Relaxed structures: MgZnSc4Se8

Biaxial strain was applied to MgZnSc4Se8 in the (001) plane. Positive strain is tensile. The atoms and the rest of the lattice relaxed, so that the only stress is the imposed one.

MgZnSc4Se8 (F-43m), -1% biaxial strain in the (001) plane, relaxed in PBEsol (VASP):
{"group": "I-4m2", "cell": {"a": 7.703, "c": 11.144}, "sites": [["Mg", "2b", 0, 0, 0.5], ["Sc", "8i", 0, 0.25, 0.8753], ["Se", "8i", 0, 0.244, 0.1179], ["Se", "8i", 0, 0.262, 0.6357], ["Zn", "2c", 0, 0.5, 0.25]]}

MgZnSc4Se8 (F-43m), -2% biaxial strain in the (001) plane, relaxed in PBEsol (VASP):
{"group": "I-4m2", "cell": {"a": 7.625, "c": 11.279}, "sites": [["Mg", "2b", 0, 0, 0.5], ["Sc", "8i", 0, 0.2502, 0.8755], ["Se", "8i", 0, 0.247, 0.1155], ["Se", "8i", 0, 0.2586, 0.6386], ["Zn", "2c", 0, 0.5, 0.25]]}

MgZnSc4Se8 (F-43m), -3% biaxial strain in the (001) plane, relaxed in PBEsol (VASP):
{"group": "I-4m2", "cell": {"a": 7.548, "c": 11.407}, "sites": [["Mg", "2b", 0, 0, 0.5], ["Sc", "8i", 0, 0.2505, 0.8758], ["Se", "8i", 0, 0.2499, 0.1133], ["Se", "8i", 0, 0.2551, 0.6413], ["Zn", "2c", 0, 0.5, 0.25]]}

MgZnSc4Se8 (F-43m), -3% biaxial strain in the (001) plane, other dimensions held, relaxed in PBEsol (VASP):
{"group": "I-4m2", "cell": {"a": 7.548, "c": 11.004}, "sites": [["Mg", "2b", 0, 0, 0.5], ["Sc", "8i", 0, 0.25, 0.8757], ["Se", "8i", 0, 0.2466, 0.1175], ["Se", "8i", 0, 0.2589, 0.6365], ["Zn", "2c", 0, 0.5, 0.25]]}
